Relaxed structures: Co2NiGe2

A uniaxial stress strained Co2NiGe2 along [11-20]. Positive strain is tensile. The atoms and the rest of the lattice relaxed, so that the only stress is the imposed one.

Co2NiGe2 (R3m), relaxed in LDA (GPAW):
{"group": "R3m", "cell": {"a": 3.844, "c": 13.338}, "sites": [["Co", "3a", 0, 0, 0.1841], ["Co", "3a", 0, 0, 0.3987], ["Ge", "3a", 0, 0, 0.0005], ["Ge", "3a", 0, 0, 0.8035], ["Ni", "3a", 0, 0, 0.6132]]}

Co2NiGe2 (R3m), relaxed in HSE06 (our DFT code):
{"group": "R3m", "cell": {"a": 3.845, "c": 13.66}, "sites": [["Co", "3a", 0, 0, 0.1801], ["Co", "3a", 0, 0, 0.3982], ["Ge", "3a", 0, 0, 0.0016], ["Ge", "3a", 0, 0, 0.8061], ["Ni", "3a", 0, 0, 0.6141]]}

Co2NiGe2 (R3m), -1.6% uniaxial strain along [11-20], relaxed in r2SCAN (our DFT code):
{"group": "Cm", "cell": {"a": 6.791, "b": 3.817, "c": 5.108, "beta": 117.65}, "sites": [["Co", "2a", 0.1031, 0.5, 0.8045], ["Co", "2a", 0.3145, 0.5, 0.4525], ["Ge", "2a", 0.0026, 0, 0.998], ["Ge", "2a", 0.1918, 0, 0.5868], ["Ni", "2a", 0.388, 0, 0.1582]]}

Co2NiGe2 (R3m), -1.6% uniaxial strain along [11-20], relaxed in PBEsol (our DFT code):
{"group": "Cm", "cell": {"a": 6.787, "b": 3.814, "c": 5.077, "beta": 117.81}, "sites": [["Co", "2a", 0.1029, 0.5, 0.8038], ["Co", "2a", 0.3137, 0.5, 0.449], ["Ge", "2a", 0.0022, 0, 0.9976], ["Ge", "2a", 0.1926, 0, 0.5882], ["Ni", "2a", 0.3886, 0, 0.1614]]}

Co2NiGe2 (R3m), -1.6% uniaxial strain along [11-20], relaxed in HSE06 (our DFT code):
{"group": "Cm", "cell": {"a": 6.725, "b": 3.784, "c": 5.125, "beta": 116.9}, "sites": [["Co", "2a", 0.1036, 0.5, 0.8056], ["Co", "2a", 0.3173, 0.5, 0.4598], ["Ge", "2a", 0.0012, 0, 0.9952], ["Ge", "2a", 0.1897, 0, 0.5802], ["Ni", "2a", 0.3883, 0, 0.1592]]}

Co2NiGe2 (R3m), -0.8% uniaxial strain along [11-20], relaxed in r2SCAN (our DFT code):
{"group": "Cm", "cell": {"a": 6.753, "b": 3.848, "c": 5.074, "beta": 117.01}, "sites": [["Co", "2a", 0.1022, 0.5, 0.8044], ["Co", "2a", 0.3159, 0.5, 0.4526], ["Ge", "2a", 0.0009, 0, 0.9978], ["Ge", "2a", 0.1939, 0, 0.5874], ["Ni", "2a", 0.387, 0, 0.1578]]}

Co2NiGe2 (R3m), -0.8% uniaxial strain along [11-20], relaxed in PBEsol (our DFT code):
{"group": "Cm", "cell": {"a": 6.748, "b": 3.845, "c": 5.043, "beta": 117.16}, "sites": [["Co", "2a", 0.102, 0.5, 0.8038], ["Co", "2a", 0.315, 0.5, 0.4491], ["Ge", "2a", 0.0007, 0, 0.9974], ["Ge", "2a", 0.1945, 0, 0.5887], ["Ni", "2a", 0.3878, 0, 0.161]]}

Co2NiGe2 (R3m), -0.8% uniaxial strain along [11-20], relaxed in HSE06 (our DFT code):
{"group": "Cm", "cell": {"a": 6.691, "b": 3.814, "c": 5.096, "beta": 116.45}, "sites": [["Co", "2a", 0.1026, 0.5, 0.8056], ["Co", "2a", 0.3186, 0.5, 0.4598], ["Ge", "2a", 0.1918, 0, 0.581], ["Ge", "2a", 0.4998, 0.5, 0.9951], ["Ni", "2a", 0.3872, 0, 0.1585]]}

Co2NiGe2 (R3m), +0.8% uniaxial strain along [11-20], relaxed in r2SCAN (our DFT code):
{"group": "Cm", "cell": {"a": 6.686, "b": 3.91, "c": 5.005, "beta": 115.77}, "sites": [["Co", "2a", 0.1808, 0, 0.5474], ["Co", "2a", 0.3993, 0, 0.1957], ["Ge", "2a", 0.0025, 0, 0.0024], ["Ge", "2a", 0.3021, 0.5, 0.4121], ["Ni", "2a", 0.1154, 0.5, 0.8424]]}

Co2NiGe2 (R3m), +0.8% uniaxial strain along [11-20], relaxed in PBEsol (our DFT code):
{"group": "Cm", "cell": {"a": 6.682, "b": 3.907, "c": 4.975, "beta": 115.95}, "sites": [["Co", "2a", 0.1822, 0, 0.5508], ["Co", "2a", 0.3994, 0, 0.1963], ["Ge", "2a", 0.0025, 0, 0.0029], ["Ge", "2a", 0.3019, 0.5, 0.4107], ["Ni", "2a", 0.114, 0.5, 0.8393]]}

Co2NiGe2 (R3m), +0.8% uniaxial strain along [11-20], relaxed in HSE06 (our DFT code):
{"group": "Cm", "cell": {"a": 6.632, "b": 3.876, "c": 5.038, "beta": 115.55}, "sites": [["Co", "2a", 0.1785, 0, 0.5401], ["Co", "2a", 0.399, 0, 0.1947], ["Ge", "2a", 0.0031, 0, 0.0049], ["Ge", "2a", 0.3041, 0.5, 0.4179], ["Ni", "2a", 0.1153, 0.5, 0.8425]]}

Co2NiGe2 (R3m), +1.6% uniaxial strain along [11-20], relaxed in r2SCAN (our DFT code):
{"group": "Cm", "cell": {"a": 6.658, "b": 3.941, "c": 4.971, "beta": 115.18}, "sites": [["Co", "2a", 0.179, 0, 0.5474], ["Co", "2a", 0.3999, 0, 0.1957], ["Ge", "2a", 0.0042, 0, 0.0024], ["Ge", "2a", 0.3001, 0.5, 0.412], ["Ni", "2a", 0.1168, 0.5, 0.8425]]}

Co2NiGe2 (R3m), +1.6% uniaxial strain along [11-20], relaxed in PBEsol (our DFT code):
{"group": "Cm", "cell": {"a": 6.654, "b": 3.938, "c": 4.942, "beta": 115.38}, "sites": [["Co", "2a", 0.1807, 0, 0.551], ["Co", "2a", 0.4, 0, 0.1964], ["Ge", "2a", 0.004, 0, 0.0028], ["Ge", "2a", 0.3001, 0.5, 0.4106], ["Ni", "2a", 0.1151, 0.5, 0.8392]]}

Co2NiGe2 (R3m), +1.6% uniaxial strain along [11-20], relaxed in LDA (GPAW):
{"group": "Cm", "cell": {"a": 6.596, "b": 3.905, "c": 4.899, "beta": 115.27}, "sites": [["Co", "2a", 0.1811, 0, 0.5525], ["Co", "2a", 0.4, 0, 0.1961], ["Ge", "2a", 0.0039, 0, 0.0016], ["Ge", "2a", 0.2998, 0.5, 0.4102], ["Ni", "2a", 0.1153, 0.5, 0.8396]]}

Co2NiGe2 (R3m), +1.6% uniaxial strain along [11-20], relaxed in HSE06 (our DFT code):
{"group": "Cm", "cell": {"a": 6.606, "b": 3.907, "c": 5.009, "beta": 115.08}, "sites": [["Co", "2a", 0.1769, 0, 0.54], ["Co", "2a", 0.3996, 0, 0.1946], ["Ge", "2a", 0.0046, 0, 0.0049], ["Ge", "2a", 0.3022, 0.5, 0.4178], ["Ni", "2a", 0.1167, 0.5, 0.8427]]}

Co2NiGe2 (R3m), +1.6% uniaxial strain along [11-20], other dimensions held, relaxed in r2SCAN (our DFT code):
{"group": "Cm", "cell": {"a": 6.718, "b": 3.941, "c": 5.04, "beta": 116.38}, "sites": [["Co", "2a", 0.1813, 0, 0.5458], ["Co", "2a", 0.3991, 0, 0.1953], ["Ge", "2a", 0.0019, 0, 0.0032], ["Ge", "2a", 0.3027, 0.5, 0.4119], ["Ni", "2a", 0.1149, 0.5, 0.8438]]}

Co2NiGe2 (R3m), +1.6% uniaxial strain along [11-20], other dimensions held, relaxed in PBEsol (our DFT code):
{"group": "Cm", "cell": {"a": 6.713, "b": 3.938, "c": 5.009, "beta": 116.54}, "sites": [["Co", "2a", 0.1827, 0, 0.5495], ["Co", "2a", 0.3992, 0, 0.196], ["Ge", "2a", 0.002, 0, 0.0036], ["Ge", "2a", 0.3024, 0.5, 0.4106], ["Ni", "2a", 0.1137, 0.5, 0.8403]]}

Co2NiGe2 (R3m), +1.6% uniaxial strain along [11-20], other dimensions held, relaxed in HSE06 (our DFT code):
{"group": "Cm", "cell": {"a": 6.66, "b": 3.907, "c": 5.067, "beta": 115.98}, "sites": [["Co", "2a", 0.1785, 0, 0.5381], ["Co", "2a", 0.3989, 0, 0.1942], ["Ge", "2a", 0.0029, 0, 0.0058], ["Ge", "2a", 0.3045, 0.5, 0.4181], ["Ni", "2a", 0.1152, 0.5, 0.8437]]}
